Relaxed structures: GeSi3O8

In GeSi3O8, one Si atom in 9 (site 2 of 2) was replaced by B or Ag. All runs used one cell of 36 atoms, in which the atoms and the lattice relaxed.

B substituting for Si (site 2 of 2) in GeSi3O8 (C2/m), 1 in 9, spin-polarized, relaxed in PBE (GPAW):
36
Lattice="2.7336 -4.3368 -4.3197 2.7333 -4.4092 4.3246 -5.4762 -4.3787 0.0026" pbc="T T T"
O 1.426 -5.647 -3.457
O -2.733 -7.897 -3.061
O -0.015 -7.862 -3.033
Si 1.342 -8.677 -2.162
Si -1.305 -8.729 -2.147
Si 1.351 -4.372 -2.14
O 0.027 -9.5 -1.435
O 2.77 -5.102 -1.353
O 0.015 -5.181 -1.304
O -2.748 -5.107 -1.338
O -1.305 -7.376 -0.882
O -1.35 -3 -0.853
O 1.312 -3.023 -0.872
O 4.234 -7.504 -0.795
O 1.352 -7.351 -0.847
B -0.012 -11.93 -0.091
Ge 2.63 -10.846 0.029
Ge -2.74 -6.535 -0.006
Si 0.011 -6.546 -0.002
Ge 2.822 -6.499 0.041
Si -0.028 -2.185 -0.007
O -4.18 -5.697 0.835
O -1.302 -5.678 0.825
O -1.344 -10.016 0.895
O 1.35 -9.955 0.934
O 1.302 -5.692 0.857
O -2.769 -7.955 1.335
O 2.764 -7.925 1.369
O -0.023 -7.845 1.358
O 0.001 -3.499 1.352
Si -1.382 -8.809 2.079
Si 1.348 -4.417 2.113
Si 1.362 -8.736 2.154
O -0.033 -5.169 2.962
O 2.706 -5.249 2.99
O -1.538 -7.52 3.518

Ag substituting for Si (site 2 of 2) in GeSi3O8 (C2/m), 1 in 9, spin-polarized, relaxed in PBE (GPAW):
36
Lattice="2.7898 -4.3119 -4.3687 2.786 -4.4132 4.4011 -5.5748 -4.3619 0.0199" pbc="T T T"
O 1.491 -5.636 -3.504
O 0.002 -7.86 -3.035
O -2.794 -7.92 -2.818
Si -1.392 -8.699 -2.157
Si 1.397 -4.376 -2.114
Si -1.37 -4.32 -2.149
O 0.009 -9.478 -1.496
O -2.763 -5.155 -1.377
O 0.014 -5.208 -1.323
O 2.788 -5.176 -1.298
O 4.08 -7.47 -0.874
O -1.296 -3.013 -0.863
O -1.329 -7.41 -0.808
O 1.299 -7.4 -0.83
O 1.327 -3.033 -0.821
Ag 0.001 -10.906 0.044
Si -0.018 -6.567 0.033
Ge 2.727 -6.571 0.042
Ge -2.787 -6.543 0.027
Si 0.019 -2.157 0.002
O 1.497 -9.98 0.941
O -4.245 -5.676 0.863
O -1.326 -5.691 0.856
O 1.296 -5.712 0.898
O -1.498 -10.016 0.981
O 2.809 -7.959 1.436
O -2.811 -7.931 1.432
O 0.012 -7.914 1.383
O -0.013 -3.517 1.358
Si -1.396 -4.349 2.149
Si -1.394 -8.75 2.228
Si 1.37 -4.405 2.184
O -0.022 -5.179 3
O 2.775 -5.224 3.053
O -1.29 -7.484 3.475
Ge 0.06 -6.567 4.394
